Relaxed structures: Ti4NiPd

In Ti4NiPd, a fraction x of the Pd atoms was replaced by Ag. Every composition used one cell of 12 atoms with 2 of these sites, and the atoms and the lattice relaxed.

Ti4NiPd (P4/mmm), relaxed in BEEF-vdW (VASP):
{"group": "P4/mmm", "cell": {"a": 3.053, "c": 9.981}, "sites": [["Ni", "1a", 0, 0, 0], ["Pd", "1d", 0.5, 0.5, 0.5], ["Ti", "2g", 0, 0, 0.3277], ["Ti", "2h", 0.5, 0.5, 0.1511]]}

Ti4NiPd (P4/mmm), relaxed in HSE06 (our DFT code):
{"group": "P4/mmm", "cell": {"a": 3.008, "c": 10.037}, "sites": [["Ni", "1a", 0, 0, 0], ["Pd", "1d", 0.5, 0.5, 0.5], ["Ti", "2g", 0, 0, 0.328], ["Ti", "2h", 0.5, 0.5, 0.1512]]}

Ti4NiPd (P4/mmm), relaxed in HSE03 (our DFT code):
{"group": "P4/mmm", "cell": {"a": 3.014, "c": 10.019}, "sites": [["Ni", "1a", 0, 0, 0], ["Pd", "1d", 0.5, 0.5, 0.5], ["Ti", "2g", 0, 0, 0.3282], ["Ti", "2h", 0.5, 0.5, 0.1512]]}

Ti8Ni2AgPd (I4/mmm), relaxed in PBEsol (our DFT code):
{"group": "I4/mmm", "cell": {"a": 4.183, "c": 20.745}, "sites": [["Ag", "2b", 0, 0, 0.5], ["Ni", "4d", 0, 0.5, 0.25], ["Pd", "2a", 0, 0, 0], ["Ti", "4e", 0, 0, 0.1772], ["Ti", "4e", 0, 0, 0.323], ["Ti", "8g", 0, 0.5, 0.0899]]}

Ti8Ni2AgPd (I4/mmm), relaxed in BEEF-vdW (VASP):
{"group": "I4/mmm", "cell": {"a": 4.23, "c": 21.227}, "sites": [["Ag", "2b", 0, 0, 0.5], ["Ni", "4d", 0, 0.5, 0.25], ["Pd", "2a", 0, 0, 0], ["Ti", "4e", 0, 0, 0.1772], ["Ti", "4e", 0, 0, 0.323], ["Ti", "8g", 0, 0.5, 0.0911]]}

Ti8Ni2AgPd (I4/mmm), relaxed in r2SCAN+rVV10 (our DFT code):
{"group": "I4/mmm", "cell": {"a": 4.195, "c": 20.936}, "sites": [["Ag", "2b", 0, 0, 0.5], ["Ni", "4d", 0, 0.5, 0.25], ["Pd", "2a", 0, 0, 0], ["Ti", "4e", 0, 0, 0.1773], ["Ti", "4e", 0, 0, 0.3229], ["Ti", "8g", 0, 0.5, 0.0898]]}

Ti8Ni2AgPd (I4/mmm), relaxed in HSE06 (our DFT code):
{"group": "I4/mmm", "cell": {"a": 4.181, "c": 21.223}, "sites": [["Ag", "2b", 0, 0, 0.5], ["Ni", "4d", 0, 0.5, 0.25], ["Pd", "2a", 0, 0, 0], ["Ti", "4e", 0, 0, 0.1772], ["Ti", "4e", 0, 0, 0.3233], ["Ti", "8g", 0, 0.5, 0.0909]]}

Ti8Ni2AgPd (I4/mmm), relaxed in HSE03 (our DFT code):
{"group": "I4/mmm", "cell": {"a": 4.187, "c": 21.205}, "sites": [["Ag", "2b", 0, 0, 0.5], ["Ni", "4d", 0, 0.5, 0.25], ["Pd", "2a", 0, 0, 0], ["Ti", "4e", 0, 0, 0.1772], ["Ti", "4e", 0, 0, 0.3232], ["Ti", "8g", 0, 0.5, 0.0908]]}
